Computed properties of AgAlIBr3 (P1)

AgAlIBr3 was built from CuGaClBr3 (P1) by replacing Cu by Ag, then replacing Ga by Al, then replacing Cl by I.

How was it computed?
The geometry is from r2SCAN (VASP, 520 eV cutoff). Values from the hybrid HSE06 (VASP) and PBEsol (GPAW) follow a separate relaxation.

Computing times, on virtual CPUs of a shared AMD EPYC server
Method | k-points | One run
r2SCAN (VASP) | 5×5×5 | not given
r2SCAN (GPAW) | 5×5×5 | 4.6 min on 6 CPUs
PBEsol (GPAW) | 5×5×5 | 5 min on 2 CPUs
SCAN+rVV10 (VASP) | 5×5×5 | not given
MS2 (VASP) | 5×5×5 | not given
HSE06 (VASP) | 3×3×3 | not given
DD-r2SCANH (VASP) | 3×3×3 | not given
One run is the wall time to compute the 6-atom cell from scratch, at fixed geometry with those k-points, plus any analysis of its bands, orbitals and charges, which differs between methods. One run of DD-r2SCANH (VASP) leaves out the run for its permittivity. Semilocal runs correct the energies, forces and stresses of HSE06 (VASP) for a coarse k-mesh, and a single run's time leaves them out.

Spin-orbit coupling is left out of the properties listed below, though the crystal holds I. The formation energy's elemental references include the Br2 molecule and the I2 molecule. The HSE06 k-mesh is coarse, which can put its gap about 0.05 eV off.

Where are the atoms?
The crystal is triclinic (P1). Its primitive cell in POSCAR format:
AgAlIBr3
1.0
-6.2192 0.1083 0.2057
-0.115 6.1713 -0.0653
3.2147 -3.108 -5.5966
I Ag Al Br
1 1 1 3
Direct
0.8511 0.8717 0.2554
0.0051 0.002 0.0062
0.751 0.261 0.4989
0.6402 0.1751 0.7295
0.4159 0.3698 0.2473
0.1014 0.5795 0.7332

Al has 3 Br at 2.31 to 2.32 and 1 I at 2.55 Å; Ag has 3 Br at 2.73 to 2.75 and 1 I at 2.78 Å.

What is known of its stability?
At 0 K, the machine-learned potential PET-MAD-S 1.6 finds no imaginary vibration in a supercell of 48 atoms.

What does the calculation predict?
Property | r2SCAN | HSE06 | PBEsol
Band gap (eV) | 3.60 | 4.33 | 2.92
Formation energy (eV/atom) | −1.069 | −1.025 | −0.926
Volume per atom (Å³) | 35.33 | 38.39 | 34.00
Harmonic-mean electron mass (m_e) | 0.374 | 0.394 | 0.338
Harmonic-mean hole mass (m_e) | n/a | 1.67 | n/a

In r2SCAN the gap is indirect; the valence edge is mainly I p, Br p and Ag d. The hybrid DD-r2SCANH in the program VASP disagrees on the band gap, giving 5.55 eV. Local-orbital PBEsol in the program SIESTA disagrees on the volume per atom, giving 31.25 Å³.